Computed properties of TiAg2 (P4/nmm)

The starting structure is a calculated one from the Alexandria database (agm005541999).

Method
We optimised the atoms and lattice with plane-wave r2SCAN in our DFT code, keeping the symmetry. For comparison we relaxed it with PBEsol (our DFT code).

Computing times, on virtual CPUs of a shared AMD EPYC server
Method | k-points | One run
r2SCAN (our DFT code) | 12×12×3 | 29 s on 1 CPU
PBEsol (our DFT code) | 12×12×3 | 26 s on 1 CPU
r2SCAN+rVV10 (VASP) | 12×12×3 | not given
OFR2 (VASP) | 12×12×3 | not given
HSE06 (our DFT code) | 10×10×3 | 55 s on 4 CPUs
HISS (our DFT code) | 10×10×3 | 56 s on 4 CPUs
PBEsol+DMFT (w2dynamics) | 12×12×4 | not given
One run is the wall time to compute the 6-atom cell from scratch, at fixed geometry with those k-points, plus any analysis of its bands, orbitals and charges, which differs between methods. DMFT's k-points and times are for primitive cells, which can have fewer atoms, and one run covers its bands and all the iterations of its loop.

The plasma energy is the unscreened one, from the bands' slopes on the Fermi surface, which was sampled on a fine grid of its own, and not on the k-mesh. It is not the plasmon's energy, which is shifted by transitions between bands. Among metals that have been measured, Drude fits to optical data mostly come within 10% of such values for simple and noble metals. They are up to about 40% lower for transition metals and their compounds, and lower still for strongly correlated ones. The mean over directions is a root mean square. The resistivity is only the part that phonons cause in a perfect, ordered crystal, by the Boltzmann equation with harmonic phonons and no thermal expansion. In tests, half of 74 compounds measured 1.1 to 2 times r2SCAN's value, or 1.2 to 2.1 times PBEsol's, in part from their defects. A quarter measured more, carbides often several times as much, and a few about a third less than was computed. The mean over directions is the inverse of the mean conductivity, and is near a polycrystal's value.

Structure
The crystal is tetragonal (P4/nmm). Its primitive cell in POSCAR format:
TiAg2
1.0
2.9324 0 0
0 2.9324 0
0 0 11.9833
Ti Ag
2 4
Direct
0.5 0 0.078
0 0.5 0.922
0.5 0 0.4166
0 0.5 0.5834
0.5 0 0.752
0 0.5 0.248

Properties
Method | Formation energy (eV/atom) | Volume per atom (Å³) | Resistivity from phonons at 300 K (mean over directions), in μΩ cm | Drude plasma energy (mean over directions), in eV
r2SCAN | −0.031 | 17.17 | 16.8 | 4.90
PBEsol | −0.047 | 16.63 | 14.5 | 4.94

It has no band gap in r2SCAN. It has none in HSE06 or HISS either. Dynamical mean-field theory (PBEsol+DMFT in w2dynamics; U = 3.7 eV and J = 0.57 eV on Ti d) describes the paramagnet at 600 K. Such results depend on U and J. The paramagnet is a Fermi liquid. It has a mass enhancement of 1.1 and no large unscreened d moment.

Stability
At 0 K, r2SCAN finds no imaginary vibration in a supercell of 192 atoms.